GaSbTe3 (C2/m)

This crystal was built from BiSbTe3 (C2/m; itself made from Sb2Te3 by substitution) by replacing Bi by Ga.

How was it computed?
PBE+D3(BJ): plane-wave DFT, gave the structure

Computing times, on virtual CPUs of a shared Intel Xeon (Granite Rapids) server
Method | k-points | One run
PBE+D3(BJ) | 7×7×3 | 2.8 min on 1 CPU
r2SCAN+D3(BJ)-ATM | 7×7×3 | 4.5 min on 1 CPU
One run is the wall time to compute the 10-atom cell from scratch, at fixed geometry with those k-points, plus any analysis of its bands, orbitals and charges, which differs between methods.

The density of states is a broadened average over interpolated bands, and can be 20% or more from the value at the Fermi level itself.

Where are the atoms?
The crystal is monoclinic (C2/m). Its primitive cell in extended XYZ format, in Å:
10
Lattice="7.6465 -2.071 0.2197 7.6465 2.071 0.2197 -0.678 0 9.0863" pbc="T T T"
Sb 0.068 0 7.369
Sb 14.547 0 2.157
Te 2.469 0 5.84
Te 12.146 0 3.685
Te 8.242 0 3.708
Te 6.373 0 5.817
Te 4.999 0 8.963
Te 9.616 0 0.562
Ga 11.032 0 7.821
Ga 3.583 0 1.705

What does the calculation predict?
Method | Formation energy (eV/atom) | Volume per atom (Å³) | Density of states at E_F (states/eV per atom)
PBE+D3(BJ) | −0.093 | 28.84 | 0.37

It has no band gap in PBE+D3(BJ).